Relaxed structures: CoN2O2I

In CoN2O2I, one N atom in 16 (site 1 of 2) was replaced by C, S or As. All runs used one cell of 48 atoms, in which the atoms and the lattice relaxed.

CoN2O2I (Pnma), relaxed in r2SCAN+D3(BJ):
{"group": "Pnma", "cell": {"a": 10.364, "b": 3.828, "c": 12.483}, "sites": [["Co", "4c", 0.0602, 0.75, 0.2132], ["I", "4c", 0.0902, 0.75, 0.8483], ["N", "4c", 0.0706, 0.75, 0.3433], ["N", "4c", 0.1894, 0.75, 0.1391], ["O", "4c", 0.0944, 0.75, 0.4334], ["O", "4c", 0.2107, 0.25, 0.5989]]}

CoN2O2I (Pnma), relaxed in rVV10:
{"group": "Pnma", "cell": {"a": 10.355, "b": 3.872, "c": 12.38}, "sites": [["Co", "4c", 0.0622, 0.25, 0.2142], ["I", "4c", 0.0913, 0.25, 0.8492], ["N", "4c", 0.072, 0.25, 0.3476], ["N", "4c", 0.1928, 0.25, 0.1372], ["O", "4c", 0.0949, 0.25, 0.44], ["O", "4c", 0.2066, 0.75, 0.5948]]}

C substituting for N (site 1 of 2) in CoN2O2I (Pnma), 1 in 16, spin-polarized, relaxed in r2SCAN+D3(BJ):
48
Lattice="0 -7.7221 0 10.3394 0 0.022 0.0261 3.861 12.5199" pbc="T T T"
O 4.178 -4.789 0.854
O 4.178 -1.003 0.854
O 7.335 -4.702 1.24
O 7.335 -1.089 1.24
N 8.362 -4.767 1.754
N 8.362 -1.025 1.754
I 0.893 -6.757 1.912
I 0.925 -2.896 1.936
N 4.414 -4.79 1.981
N 4.414 -1.001 1.981
Co 9.693 -4.817 2.693
Co 9.693 -0.975 2.693
Co 4.525 -4.815 3.605
Co 4.525 -0.977 3.605
N 9.574 -4.822 4.316
N 9.574 -0.969 4.316
I 6.089 0.965 4.291
I 6.069 -2.896 4.409
N 3.192 -4.839 4.54
N 3.192 -0.953 4.54
O 2.161 -4.855 5.051
O 2.161 -0.937 5.051
O 9.327 -4.811 5.442
O 9.327 -0.98 5.442
O 0.981 -2.896 7.125
O 1.058 0.965 7.163
O 8.19 -2.896 7.555
O 8.346 0.965 7.598
N 7.193 0.965 7.708
N 7.166 -2.896 8.077
I 4.213 -4.745 8.22
I 4.213 -1.046 8.22
N 0.757 -2.896 8.255
N 0.821 0.965 8.29
Co 5.775 0.965 8.598
Co 5.833 -2.896 9.017
Co 0.657 -2.896 9.88
Co 0.682 0.965 9.91
C 6.026 0.965 10.355
N 5.958 -2.896 10.642
I 9.452 -0.964 10.656
I 9.452 2.894 10.656
N 1.987 -2.896 10.822
N 2.014 0.965 10.848
O 3.009 -2.896 11.35
O 3.067 0.965 11.313
O 6.197 0.965 11.486
O 6.227 -2.896 11.761

S substituting for N (site 1 of 2) in CoN2O2I (Pnma), 1 in 16, spin-polarized, relaxed in r2SCAN+D3(BJ):
48
Lattice="0 -7.6838 0 10.442 0 0.0082 0.0081 3.8419 12.4783" pbc="T T T"
O 4.139 -4.85 0.845
O 4.139 -0.913 0.845
O 7.413 -4.69 1.227
O 7.413 -1.073 1.227
N 8.443 -4.747 1.736
N 8.443 -1.016 1.736
I 0.88 -6.723 1.884
I 0.917 -2.881 1.933
N 4.426 -4.795 1.957
N 4.426 -0.968 1.957
Co 9.778 -4.795 2.669
Co 9.778 -0.967 2.669
Co 4.562 -4.79 3.581
Co 4.562 -0.973 3.581
N 9.66 -4.806 4.292
N 9.66 -0.956 4.292
I 6.138 0.96 4.257
I 6.126 -2.881 4.376
N 3.229 -4.823 4.512
N 3.229 -0.94 4.512
O 2.197 -4.864 5.023
O 2.197 -0.899 5.023
O 9.407 -4.799 5.416
O 9.407 -0.964 5.416
O 0.997 -2.881 7.061
O 1.032 0.96 7.104
O 8.232 -2.881 7.507
N 7.239 0.96 7.595
O 8.402 0.96 7.571
N 7.203 -2.881 8.018
I 4.276 -4.784 8.241
N 0.767 -2.881 8.191
I 4.276 -0.979 8.241
N 0.79 0.96 8.229
Co 5.882 0.96 8.59
Co 5.875 -2.881 8.964
Co 0.681 -2.881 9.818
Co 0.662 0.96 9.851
S 6.595 0.96 10.398
N 6.013 -2.881 10.587
I 9.568 -0.976 10.613
I 9.568 2.897 10.613
N 2.015 -2.881 10.751
N 1.986 0.96 10.802
O 3.037 -2.881 11.279
O 3.012 0.96 11.315
O 6.28 -2.881 11.706
O 5.843 0.96 11.666
